Relaxed structures: Hf2SnSe4Te2

In Hf2SnSe4Te2, one Hf atom in 8 (next to 3 Se and 3 Te) was replaced by Zr or In. All runs used one cell of 36 atoms, in which the atoms and the lattice relaxed.

Zr substituting for Hf (next to 3 Se and 3 Te) in Hf2SnSe4Te2 (P3m1), 1 in 8, relaxed in r2SCAN+D3(BJ):
{"group": "P3m1", "cell": {"a": 7.706, "c": 19.35}, "sites": [["Hf", "1a", 0, 0, 0.9983], ["Hf", "3d", 0, 0.5, 0.9983], ["Hf", "3d", 0.0003, 0.5001, 0.6577], ["Se", "1b", "1/3", "2/3", 0.0766], ["Se", "1b", "1/3", "2/3", 0.4234], ["Se", "1c", "2/3", "1/3", 0.5823], ["Se", "1c", "2/3", "1/3", 0.9201], ["Se", "3d", 0.1667, 0.3333, 0.9201], ["Se", "3d", 0.1687, 0.3374, 0.5815], ["Se", "3d", 0.3333, 0.1667, 0.0766], ["Se", "3d", 0.3334, 0.1667, 0.4234], ["Sn", "1a", 0, 0, 0.3423], ["Sn", "3d", 0.5, 0, 0.3423], ["Te", "1b", "1/3", "2/3", 0.753], ["Te", "1c", "2/3", "1/3", 0.2471], ["Te", "3d", 0.1667, 0.3333, 0.2471], ["Te", "3d", 0.3345, 0.1672, 0.753], ["Zr", "1a", 0, 0, 0.657]]}

Zr substituting for Hf (next to 3 Se and 3 Te) in Hf2SnSe4Te2 (P3m1), 1 in 8, relaxed in rVV10:
{"group": "P3m1", "cell": {"a": 7.8, "c": 19.394}, "sites": [["Hf", "1a", 0, 0, 0.9971], ["Hf", "3d", 0.0003, 0.5001, 0.6581], ["Hf", "3d", 0.5, 0, 0.9971], ["Se", "1b", "1/3", "2/3", 0.0768], ["Se", "1b", "1/3", "2/3", 0.4272], ["Se", "1c", "2/3", "1/3", 0.5814], ["Se", "1c", "2/3", "1/3", 0.9176], ["Se", "3d", 0.1667, 0.3333, 0.9176], ["Se", "3d", 0.1684, 0.3369, 0.5808], ["Se", "3d", 0.3333, 0.1667, 0.0768], ["Se", "3d", 0.3334, 0.1667, 0.4272], ["Sn", "1a", 0, 0, 0.3439], ["Sn", "3d", 0.5, 0, 0.3439], ["Te", "1b", "1/3", "2/3", 0.7548], ["Te", "1c", "2/3", "1/3", 0.2437], ["Te", "3d", 0.1666, 0.3333, 0.2437], ["Te", "3d", 0.3343, 0.1672, 0.7548], ["Zr", "1a", 0, 0, 0.6575]]}

Zr substituting for Hf (next to 3 Se and 3 Te) in Hf2SnSe4Te2 (P3m1), 1 in 8, relaxed in HSE06+D3(BJ):
{"group": "P3m1", "cell": {"a": 7.599, "c": 18.533}, "sites": [["Hf", "1a", 0, 0, 0.9986], ["Hf", "3d", 0.0003, 0.5001, 0.658], ["Hf", "3d", 0.5, 0, 0.9986], ["Se", "1b", "1/3", "2/3", 0.0813], ["Se", "1b", "1/3", "2/3", 0.4258], ["Se", "1c", "2/3", "1/3", 0.5779], ["Se", "1c", "2/3", "1/3", 0.9161], ["Se", "3d", 0.1666, 0.3333, 0.916], ["Se", "3d", 0.1681, 0.3361, 0.5774], ["Se", "3d", 0.3333, 0.1667, 0.4259], ["Se", "3d", 0.3333, 0.1667, 0.0813], ["Sn", "1a", 0, 0, 0.3416], ["Sn", "3d", 0.5, 0, 0.3416], ["Te", "1b", "1/3", "2/3", 0.7574], ["Te", "1c", "2/3", "1/3", 0.2436], ["Te", "3d", 0.1666, 0.3333, 0.2436], ["Te", "3d", 0.334, 0.167, 0.7574], ["Zr", "1a", 0, 0, 0.6575]]}

In substituting for Hf (next to 3 Se and 3 Te) in Hf2SnSe4Te2 (P3m1), 1 in 8, relaxed in r2SCAN+D3(BJ):
{"group": "P3m1", "cell": {"a": 7.712, "c": 19.455}, "sites": [["Hf", "1a", 0, 0, 0.9991], ["Hf", "3d", 0.0002, 0.5001, 0.9997], ["Hf", "3d", 0.0034, 0.5017, 0.6526], ["In", "1a", 0, 0, 0.6677], ["Se", "1b", "1/3", "2/3", 0.0778], ["Se", "1b", "1/3", "2/3", 0.4226], ["Se", "1c", "2/3", "1/3", 0.5791], ["Se", "1c", "2/3", "1/3", 0.9227], ["Se", "3d", 0.1668, 0.3336, 0.5807], ["Se", "3d", 0.1669, 0.3338, 0.9219], ["Se", "3d", 0.3327, 0.1664, 0.0775], ["Se", "3d", 0.3332, 0.1666, 0.4224], ["Sn", "1a", 0, 0, 0.342], ["Sn", "3d", 0, 0.5, 0.3421], ["Te", "1b", "1/3", "2/3", 0.75], ["Te", "1c", "2/3", "1/3", 0.2471], ["Te", "3d", 0.1667, 0.3333, 0.2471], ["Te", "3d", 0.3558, 0.1779, 0.7533]]}

In substituting for Hf (next to 3 Se and 3 Te) in Hf2SnSe4Te2 (P3m1), 1 in 8, relaxed in rVV10:
{"group": "P3m1", "cell": {"a": 7.82, "c": 19.487}, "sites": [["Hf", "1a", 0, 0, 0.998], ["Hf", "3d", 0.0004, 0.5002, 0.9988], ["Hf", "3d", 0.0045, 0.5022, 0.6521], ["In", "1a", 0, 0, 0.6703], ["Se", "1b", "1/3", "2/3", 0.0782], ["Se", "1b", "1/3", "2/3", 0.4266], ["Se", "1c", "2/3", "1/3", 0.578], ["Se", "1c", "2/3", "1/3", 0.9209], ["Se", "3d", 0.167, 0.334, 0.9195], ["Se", "3d", 0.1674, 0.3347, 0.5796], ["Se", "3d", 0.3324, 0.1662, 0.0777], ["Se", "3d", 0.3327, 0.1663, 0.4261], ["Sn", "1a", 0, 0, 0.3432], ["Sn", "3d", 0.0001, 0.5001, 0.3437], ["Te", "1b", "1/3", "2/3", 0.7516], ["Te", "1c", "2/3", "1/3", 0.2439], ["Te", "3d", 0.1669, 0.3337, 0.2438], ["Te", "3d", 0.3617, 0.1809, 0.7553]]}

In substituting for Hf (next to 3 Se and 3 Te) in Hf2SnSe4Te2 (P3m1), 1 in 8, relaxed in HSE06+D3(BJ):
{"group": "P3m1", "cell": {"a": 7.604, "c": 18.632}, "sites": [["Hf", "1a", 0, 0, 0.999], ["Hf", "3d", 0.0003, 0.5001, 0.9998], ["Hf", "3d", 0.003, 0.5015, 0.6533], ["In", "1a", 0, 0, 0.6669], ["Se", "1b", "1/3", "2/3", 0.0824], ["Se", "1b", "1/3", "2/3", 0.4255], ["Se", "1c", "2/3", "1/3", 0.5751], ["Se", "1c", "2/3", "1/3", 0.9187], ["Se", "3d", 0.1667, 0.3335, 0.5765], ["Se", "3d", 0.167, 0.3341, 0.9175], ["Se", "3d", 0.3325, 0.1662, 0.082], ["Se", "3d", 0.3331, 0.1666, 0.4251], ["Sn", "1a", 0, 0, 0.3416], ["Sn", "3d", 0.0001, 0.5001, 0.3417], ["Te", "1b", "1/3", "2/3", 0.7548], ["Te", "1c", "2/3", "1/3", 0.2437], ["Te", "3d", 0.1666, 0.3332, 0.2437], ["Te", "3d", 0.3532, 0.1766, 0.7577]]}
